GdNi9Ge4 (I4/mcm)

The starting structure is that of EuNi9Ge4 (I4/mcm), with Eu replaced by Gd.

VASP relaxed the atoms and the lattice in PBE+U, with PBE PAW potentials (Ni_pv, Ge_d, Gd), a 520 eV cutoff, Gaussian smearing of 0.1 eV, U = 6 eV on Gd f and 5×5×5 k-points along the computed cell's own vectors. The spins are collinear and spin–orbit coupling is left out, so no moment has an orbital part. An atom's moment is the part within a sphere round it, so the atoms' moments needn't add up to the cell's. In a test, a search of spin orders like the one below ended with antiparallel spins for three in four known antiferromagnets, and with parallel ones for seven in eight ferromagnets.

Computing times, on virtual CPUs of a shared Intel Xeon server
Method | k-points | Work | Runs | Total CPU time
PBE+U (VASP) | 5×5×5 | 1 cell of 28 atoms, relaxed | 4 | 32 h
A total includes any relaxation, mostly from another method's geometry, and further runs for band edges, spin states, other properties or references, whose cells and meshes can differ.

The PBE+U formation energy is against the pure elements, each relaxed by the same method, and has no fitted corrections. In a test on known compounds, such values lay typically 0.05 eV per atom from measured enthalpies, and over 0.18 in one case of ten. It doesn't show whether the crystal is stable against other compounds.

The crystal is tetragonal, I4/mcm (No. 140), with a = 7.931 Å, c = 11.740 Å. These and the sites are of the conventional cell, and the computed one has 28 atoms.

Element | Site | Position | Spin moment in PBE+U (μB)
Ni | 16k | 0.2025, 0.0685, 0 | 0.00
Ni | 16l | 0.3739, 0.1261, 0.1815 | 0.00
Ni | 4d | 0, 1/2, 0 | 0.03
Ge | 16l | 0.1727, 0.3273, 0.1226 | 0.00
Gd | 4a | 0, 0, 1/4 | 6.91

Property | Method and value
Net spin moment of the 28-atom cell | PBE+U gives 14.54 μB
Formation energy | PBE+U gives −0.387 eV/atom
Volume | PBE+U gives 13.19 Å³ per atom

In PBE+U the state given has parallel spins, and no gap or one of under 0.1 eV. Its spins started with sizes of 1.5 μB on Ni and 7 μB on Gd. The crystal was first relaxed from a start with the spin of Gd opposed to those of the 3d metals, and two other patterns of signs were then tried at that geometry. The first state is the one given. The nearest other had antiparallel spins that cancel, and lay 2 meV per atom of Gd above it. So small a difference leaves the true order open. The relaxation kept the symmetry of the atoms and their starting spins. Any distortions of under 0.02 Å were then averaged out.